Relaxed structures: CuO2

Biaxial strain was applied to CuO2 in the (001) plane. Positive strain is tensile. The atoms and the rest of the lattice relaxed, so that the only stress is the imposed one.

CuO2 (Fd-3m), -2% biaxial strain in the (001) plane, spin-polarized, relaxed in PBE (VASP):
{"group": "I4_1/amd", "origin": 2, "cell": {"a": 5.736, "c": 8.685}, "sites": [["Cu", "8d", 0, 0, 0.5], ["O", "16h", 0, 0.033, 0.2649]]}

CuO2 (Fd-3m), -1% biaxial strain in the (001) plane, spin-polarized, relaxed in PBE (VASP):
{"group": "I4_1/amd", "origin": 2, "cell": {"a": 5.794, "c": 8.503}, "sites": [["Cu", "8d", 0, 0, 0.5], ["O", "16h", 0, 0.0336, 0.265]]}

CuO2 (Fd-3m), +1% biaxial strain in the (001) plane, spin-polarized, relaxed in PBE (VASP):
{"group": "I4_1/amd", "origin": 2, "cell": {"a": 5.912, "c": 8.151}, "sites": [["Cu", "8d", 0, 0, 0.5], ["O", "16h", 0, 0.0335, 0.2652]]}

CuO2 (Fd-3m), +2% biaxial strain in the (001) plane, spin-polarized, relaxed in PBE (VASP):
{"group": "I4_1/amd", "origin": 2, "cell": {"a": 5.97, "c": 8.05}, "sites": [["Cu", "8d", 0, 0, 0.5], ["O", "16h", 0, 0.0357, 0.2638]]}

CuO2 (Fd-3m), +2% biaxial strain in the (001) plane, other dimensions held, spin-polarized, relaxed in PBE (VASP):
{"group": "I4_1/amd", "origin": 2, "cell": {"a": 5.97, "c": 8.277}, "sites": [["Cu", "8d", 0, 0, 0.5], ["O", "16h", 0, 0.0362, 0.2677]]}
